Relaxed structures from a DFT study of Fe on In's site in InAs (F-43m)

They can include metastable forms and reference structures, such as a clean host or a free molecule. Learned potentials proposed many of the starting structures, and made any amorphous part.

A periodic cell (As27FeIn26, charge -2, net moment 3 μB), relaxed in DD-RSH-CAM:
54
Lattice="9.1235 0 -9.1235 0 9.1235 -9.1235 9.1235 9.1235 0" pbc="T T T"
In 12.137 12.141 -18.212
In 15.221 15.226 -18.208
As 10.565 10.586 -16.808
As 16.77 16.781 -16.778
As 13.685 13.675 -16.731
In 12.129 9.168 -15.242
In 9.16 12.14 -15.235
In 15.195 12.155 -15.199
In 12.164 15.193 -15.206
In 18.207 15.232 -15.227
In 15.228 18.23 -15.229
As 10.641 7.602 -13.706
As 7.604 10.647 -13.695
As 13.686 10.619 -13.684
As 10.636 13.678 -13.686
As 16.73 13.678 -13.686
As 13.682 16.734 -13.688
In 12.166 6.105 -12.161
In 9.128 9.125 -12.17
In 6.095 12.175 -12.155
In 12.167 12.155 -12.178
In 15.202 15.199 -12.167
In 15.241 9.166 -12.126
In 18.215 12.146 -12.132
In 9.162 15.228 -12.143
In 12.144 18.23 -12.139
As 10.654 4.554 -10.651
As 7.604 7.597 -10.643
As 13.706 7.603 -10.64
As 10.644 10.641 -10.638
As 16.802 10.596 -10.564
As 4.556 10.65 -10.644
As 7.606 13.707 -10.638
As 13.683 13.674 -10.642
As 10.599 16.781 -10.593
In 15.235 12.146 -9.152
In 12.149 15.231 -9.162
In 9.127 6.069 -9.119
In 6.076 9.124 -9.119
In 12.173 9.121 -9.124
In 9.121 12.173 -9.124
Fe 9.121 18.214 -9.126
As 7.596 4.554 -7.591
As 4.545 7.601 -7.602
As 10.644 7.599 -7.601
As 7.607 10.641 -7.603
As 13.691 10.653 -7.602
As 10.642 13.706 -7.607
In 3.035 3.053 -6.084
In 6.089 6.105 -6.076
In 9.121 9.121 -6.073
As 4.564 4.567 -4.558
As 7.608 7.605 -4.536
As 10.643 10.65 -4.55
